Relaxed structures: NiWO4

Films of NiWO4 with (010) faces were cut to different thicknesses. Each has the bulk's composition, and bare surfaces. Indices refer to the conventional cell of the ordered crystal (P21/c). On the tetragonal axes of the simpler crystal in which Ni and W aren't told apart, (010) is of the type {100}. The in-plane lattice was held at the bulk's, and all atoms relaxed.

NiWO4 (P21/c), spin-polarized, relaxed in PBEsol (Quantum ESPRESSO):
{"group": "P2_1/c", "cell": {"a": 5.466, "b": 4.66, "c": 5.523, "beta": 115.31}, "sites": [["Ni", "2a", 0, 0, 0], ["O", "4e", 0.1689, 0.1967, 0.371], ["O", "4e", 0.3586, 0.7104, 0.6658], ["W", "2d", 0.5, 0, 0.5]]}

The (010) surface of NiWO4 (P21/c), 4.7 Å film, spin-polarized, relaxed in r2SCAN (VASP):
12
Lattice="5.545 0.0323 0 -2.3157 5.0041 0 0 0 17.288" pbc="T T F"
O 0.457 1.463 6.273
O 2.41 3.552 6.716
W 1.121 2.574 7.464
Ni -2.251 4.981 7.778
O -0.195 3.747 7.998
O 4.216 1.278 8.546
O 1.444 1.261 8.742
O 2.577 3.763 9.29
Ni 0.522 4.997 9.51
W 3.893 2.59 9.825
O -0.363 3.536 10.572
O 3.229 1.479 11.015

The (010) surface of NiWO4 (P21/c), 4.7 Å film, spin-polarized, relaxed in PBEsol (Quantum ESPRESSO):
12
Lattice="5.5226 -0.0013 0 -2.3363 4.9413 0 0 0 17.288" pbc="T T F"
O 0.465 1.431 6.295
O 2.378 3.531 6.694
W 1.133 2.534 7.5
Ni 0.034 0.01 7.769
O -0.219 3.652 8.049
O 4.173 1.192 8.517
O 1.412 1.192 8.771
O 2.543 3.651 9.239
Ni 2.796 0.009 9.519
W 3.894 2.534 9.788
O -0.383 3.532 10.594
O 3.226 1.431 10.993

The (010) surface of NiWO4 (P21/c), 7.0 Å film, spin-polarized, relaxed in r2SCAN (VASP):
18
Lattice="5.545 0.0323 0 -2.3157 5.0041 0 0 0 19.6197" pbc="T T F"
O 0.211 1.6 6.424
O 2.07 3.75 6.405
W 1.396 2.445 7.438
Ni 3.216 4.931 7.595
O 1.804 0.794 8.245
O 3.138 3.118 8.502
O 0.329 3.267 8.725
O 4.482 0.858 8.976
Ni 2.772 0.016 9.81
W -1.158 2.502 9.81
O -1.253 4.179 10.643
O 2.901 1.769 10.895
O 0.091 1.918 11.118
O 1.426 4.243 11.375
Ni 0.013 0.105 12.024
W 1.833 2.592 12.181
O 1.16 1.287 13.215
O 3.018 3.436 13.196

The (010) surface of NiWO4 (P21/c), 7.0 Å film, spin-polarized, relaxed in PBEsol (Quantum ESPRESSO):
18
Lattice="5.5226 -0.0013 0 -2.3363 4.9413 0 0 0 19.6197" pbc="T T F"
O 0.243 1.519 6.404
O 2.067 3.708 6.407
W 1.382 2.409 7.444
Ni 3.182 4.843 7.619
O 1.77 0.77 8.299
O 3.093 3.05 8.508
O 0.286 3.24 8.692
O 4.456 0.792 8.96
Ni 2.761 -0.001 9.81
W -1.168 2.471 9.81
O -1.269 4.148 10.66
O 2.901 1.7 10.928
O 0.093 1.89 11.112
O 1.416 4.17 11.321
Ni 0.004 0.097 12.001
W 1.804 2.531 12.176
O 1.119 1.232 13.212
O 2.944 3.421 13.216

The (010) surface of NiWO4 (P21/c), 9.3 Å film, spin-polarized, relaxed in r2SCAN (VASP):
24
Lattice="5.545 0.0323 0 -2.3157 5.0041 0 0 0 21.9514" pbc="T T F"
O 0.055 1.727 6.382
O 1.989 3.818 6.387
W 1.278 2.512 7.397
Ni 5.473 0.04 7.503
O 1.818 0.883 8.128
O 3.106 3.293 8.469
O 0.318 3.304 8.755
O 4.504 0.976 8.913
Ni 2.828 0.06 9.765
W 4.151 2.599 9.785
O -1.103 4.185 10.655
O 2.821 1.851 10.804
O 0.048 1.835 11.147
O 1.67 4.201 11.297
Ni 0.055 0.043 12.187
W 1.378 2.583 12.167
O 1.731 0.96 13.039
O 3.091 3.32 13.197
O 0.334 3.277 13.483
O 4.59 0.899 13.823
Ni 2.7 0.024 14.449
W 4.05 2.528 14.554
O 2.828 1.743 15.57
O -0.784 3.802 15.565

The (010) surface of NiWO4 (P21/c), 9.3 Å film, spin-polarized, relaxed in PBEsol (Quantum ESPRESSO):
24
Lattice="5.5226 -0.0013 0 -2.3363 4.9413 0 0 0 21.9514" pbc="T T F"
O 0.08 1.674 6.379
O 1.938 3.817 6.414
W 1.273 2.482 7.421
Ni 5.481 0.013 7.526
O 1.798 0.843 8.176
O 3.095 3.191 8.422
O 0.294 3.259 8.774
O 4.485 0.887 8.908
Ni 2.813 0.059 9.78
W 4.118 2.512 9.782
O -1.147 4.151 10.647
O 2.749 1.81 10.802
O -0.012 1.811 11.15
O 1.614 4.151 11.305
Ni 0.051 0.06 12.171
W 1.357 2.513 12.17
O 1.724 0.887 13.044
O 3.055 3.258 13.178
O 0.334 3.191 13.529
O 4.559 0.842 13.775
Ni 2.72 0.014 14.426
W 4.034 2.481 14.53
O -0.823 3.818 15.538
O 2.841 1.673 15.573
